Relaxed structures: TaNb2WC4

The Nb and W atoms of TaNb2WC4 were arranged in different patterns on the sites that they share. All patterns used one cell of 16 atoms with 6 of these sites, and the atoms and the lattice relaxed.

TaNb2WC4 (R3m), R3m order with 20% unlike pairs, relaxed in r2SCAN:
{"group": "R3m", "cell": {"a": 3.145, "c": 30.763}, "sites": [["C", "3a", 0, 0, 0.1229], ["C", "3a", 0, 0, 0.3762], ["C", "3a", 0, 0, 0.6265], ["C", "3a", 0, 0, 0.8743], ["Nb", "3a", 0, 0, 0.2498], ["Nb", "3a", 0, 0, 0.4994], ["Ta", "3a", 0, 0, 0.001], ["W", "3a", 0, 0, 0.7499]]}

TaNb2WC4 (R3m), R3m order with 20% unlike pairs, relaxed in PBEsol:
{"group": "R3m", "cell": {"a": 3.126, "c": 30.588}, "sites": [["C", "3a", 0, 0, 0.1257], ["C", "3a", 0, 0, 0.3738], ["C", "3a", 0, 0, 0.6237], ["C", "3a", 0, 0, 0.8769], ["Nb", "3a", 0, 0, 0.5006], ["Nb", "3a", 0, 0, 0.7501], ["Ta", "3a", 0, 0, 0.9991], ["W", "3a", 0, 0, 0.25]]}

TaNb2WC4 (R3m), R3m order with 20% unlike pairs, relaxed in r2SCAN+D3(BJ):
{"group": "R3m", "cell": {"a": 3.135, "c": 30.66}, "sites": [["C", "3a", 0, 0, 0.1257], ["C", "3a", 0, 0, 0.3736], ["C", "3a", 0, 0, 0.6238], ["C", "3a", 0, 0, 0.877], ["Nb", "3a", 0, 0, 0.5006], ["Nb", "3a", 0, 0, 0.7502], ["Ta", "3a", 0, 0, 0.999], ["W", "3a", 0, 0, 0.2502]]}

TaNb2WC4 (R-3m), R-3m order with 40% unlike pairs, relaxed in r2SCAN:
{"group": "R-3m", "cell": {"a": 3.144, "c": 30.788}, "sites": [["C", "6c", 0, 0, 0.127], ["C", "6c", 0, 0, 0.375], ["Nb", "6c", 0, 0, 0.2491], ["Ta", "3a", 0, 0, 0], ["W", "3b", 0, 0, 0.5]]}

TaNb2WC4 (R-3m), R-3m order with 40% unlike pairs, relaxed in PBEsol:
{"group": "R-3m", "cell": {"a": 3.125, "c": 30.606}, "sites": [["C", "6c", 0, 0, 0.1269], ["C", "6c", 0, 0, 0.3751], ["Nb", "6c", 0, 0, 0.2492], ["Ta", "3a", 0, 0, 0], ["W", "3b", 0, 0, 0.5]]}

TaNb2WC4 (R-3m), R-3m order with 20% unlike pairs, unstable to distortion according to a learned potential, relaxed in PBEsol:
{"group": "R-3m", "cell": {"a": 3.126, "c": 61.2}, "sites": [["C", "6c", 0, 0, 0.0633], ["C", "6c", 0, 0, 0.1876], ["C", "6c", 0, 0, 0.3125], ["C", "6c", 0, 0, 0.439], ["Nb", "6c", 0, 0, 0.2493], ["Nb", "6c", 0, 0, 0.3756], ["Ta", "3a", 0, 0, 0], ["Ta", "3b", 0, 0, 0.5], ["W", "6c", 0, 0, 0.1255]]}

TaNb2WC4 (R-3m), R-3m order with 20% unlike pairs, unstable to distortion according to a learned potential, relaxed in r2SCAN+D3(BJ):
{"group": "R-3m", "cell": {"a": 3.134, "c": 61.359}, "sites": [["C", "6c", 0, 0, 0.0634], ["C", "6c", 0, 0, 0.1875], ["C", "6c", 0, 0, 0.3126], ["C", "6c", 0, 0, 0.4391], ["Nb", "6c", 0, 0, 0.2493], ["Nb", "6c", 0, 0, 0.3756], ["Ta", "3a", 0, 0, 0], ["Ta", "3b", 0, 0, 0.5], ["W", "6c", 0, 0, 0.1256]]}

TaNb2WC4 (R3m), R3m order with 10% unlike pairs, relaxed in r2SCAN:
{"group": "R3m", "cell": {"a": 3.147, "c": 61.539}, "sites": [["C", "3a", 0, 0, 0.062], ["C", "3a", 0, 0, 0.1883], ["C", "3a", 0, 0, 0.311], ["C", "3a", 0, 0, 0.4375], ["C", "3a", 0, 0, 0.5644], ["C", "3a", 0, 0, 0.686], ["C", "3a", 0, 0, 0.8134], ["C", "3a", 0, 0, 0.9376], ["Nb", "3a", 0, 0, 0.1254], ["Nb", "3a", 0, 0, 0.3746], ["Nb", "3a", 0, 0, 0.7495], ["Nb", "3a", 0, 0, 0.8765], ["Ta", "3a", 0, 0, 0.5004], ["Ta", "3a", 0, 0, 0.9986], ["W", "3a", 0, 0, 0.2497], ["W", "3a", 0, 0, 0.6251]]}

TaNb2WC4 (R3m), R3m order with 10% unlike pairs, relaxed in PBEsol:
{"group": "R3m", "cell": {"a": 3.128, "c": 61.192}, "sites": [["C", "3a", 0, 0, 0.062], ["C", "3a", 0, 0, 0.1883], ["C", "3a", 0, 0, 0.311], ["C", "3a", 0, 0, 0.4375], ["C", "3a", 0, 0, 0.5643], ["C", "3a", 0, 0, 0.6862], ["C", "3a", 0, 0, 0.8132], ["C", "3a", 0, 0, 0.9375], ["Nb", "3a", 0, 0, 0.1253], ["Nb", "3a", 0, 0, 0.3745], ["Nb", "3a", 0, 0, 0.7497], ["Nb", "3a", 0, 0, 0.8763], ["Ta", "3a", 0, 0, 0.5005], ["Ta", "3a", 0, 0, 0.9988], ["W", "3a", 0, 0, 0.25], ["W", "3a", 0, 0, 0.6249]]}
